Relaxed structures: Pt7Ni2

In Pt7Ni2, the spins of the Ni atoms were started parallel, alternating in sign from one plane of Ni to the next, or absent. Indices refer to the conventional cell of the ordered crystal (P-31m). On the cubic axes of the simpler crystal in which Ni and Pt aren't told apart, (0001) is of the type {111} and (11-20) is of the type {211}. The atoms, the lattice and the sizes of the moments relaxed in each state.

Pt7Ni2 (P-31m), spins ferromagnetic, relaxed in PBEsol (VASP):
{"group": "P-31m", "cell": {"a": 4.715, "c": 6.624}, "sites": [["Ni", "2c", "1/3", "2/3", 0], ["Pt", "1a", 0, 0, 0], ["Pt", "6k", 0, 0.3373, 0.3235]]}

Pt7Ni2 (P-31m), spins alternating (0001) planes, relaxed in PBEsol (VASP):
{"group": "P-31m", "cell": {"a": 4.711, "c": 6.628}, "sites": [["Ni", "2c", "1/3", "2/3", 0], ["Pt", "1a", 0, 0, 0], ["Pt", "6k", 0, 0.3372, 0.3235]]}

Pt7Ni2 (started in P-31m), spins alternating (11-20) planes, relaxed in PBEsol (VASP):
{"group": "C2/m", "cell": {"a": 4.722, "b": 8.159, "c": 6.612, "beta": 90.11}, "sites": [["Ni", "4g", 0, 0.3346, 0], ["Pt", "2a", 0, 0, 0], ["Pt", "4i", 0.163, 0.5, 0.3234], ["Pt", "8j", 0.1691, 0.1688, 0.3233]]}

Pt7Ni2 (P-31m), no spin, relaxed in PBEsol (VASP):
{"group": "P-31m", "cell": {"a": 4.714, "c": 6.605}, "sites": [["Ni", "2c", "1/3", "2/3", 0], ["Pt", "1a", 0, 0, 0], ["Pt", "6k", 0, 0.3375, 0.3235]]}
